Computed properties of CaCd4Se4Te (Cm)

This crystal was modelled from Ca5Se4Te (I4/m) by replacing 80% of the Ca by Cd in an ordered pattern.

We optimised the atoms and lattice with plane-wave r2SCAN in our DFT code, keeping the symmetry. We then ran the hybrid HSE06 (VASP) on the result. For comparison we relaxed it with PBEsol (our DFT code) and the machine-learned potential SevenNet-l3i5.

Computing times, on virtual CPUs of a shared AMD EPYC server
Method | k-points | One run
r2SCAN (our DFT code) | 6×6×6 | 2.1 min on 2 CPUs
PBEsol (our DFT code) | 6×6×6 | 2.3 min on 1 CPU
r2SCAN+D3(BJ) (VASP) | 6×6×6 | not given
HSE06 (VASP) | 3×3×3 | not given
SevenNet-l3i5 | n/a | under 1 s on 1 CPU
One run is the wall time to compute the 10-atom cell from scratch, at fixed geometry with those k-points, plus any analysis of its bands, orbitals and charges, which differs between methods.

Spin-orbit coupling is left out of the properties listed below, though the crystal holds Te. The density of states is a broadened average over interpolated bands, and can be 20% or more from the value at the Fermi level itself.

Monoclinic, Cm (No. 8), with a = 12.983 Å, b = 5.851 Å, c = 9.176 Å, β = 134.7°
Cd 2a (0.9938, 0, 0.992), 2a (0.3939, 0, 0.204), 2a (0.6033, 0, 0.792), 2a (0.8153, 0, 0.418)
Ca 2a (0.1868, 0, 0.581)
Se 2a (0.6995, 0, 0.600), 2a (0.3112, 0, 0.407), 2a (0.0951, 0, 0.801), 2a (0.8888, 0, 0.183)
Te 2a (0.5122, 0, 0.023)

Band gap (eV): r2SCAN gives 0.35, HSE06 gives 0.66, PBEsol gives 0.00
Formation energy (eV/atom): r2SCAN gives −0.915, PBEsol gives −0.720, SevenNet-l3i5 gives −0.735
Volume per atom (Å³): r2SCAN gives 24.77, PBEsol gives 23.97, SevenNet-l3i5 gives 25.46
Bulk modulus (GPa): SevenNet-l3i5 gives 54
Density of states within 0.4 eV of E_F (states/eV per atom): PBEsol gives 0.26

In r2SCAN the valence edge is mainly Se p and Te p; the conduction edge is mainly Cd s.

At 0 K, r2SCAN finds no imaginary vibration at the zone centre.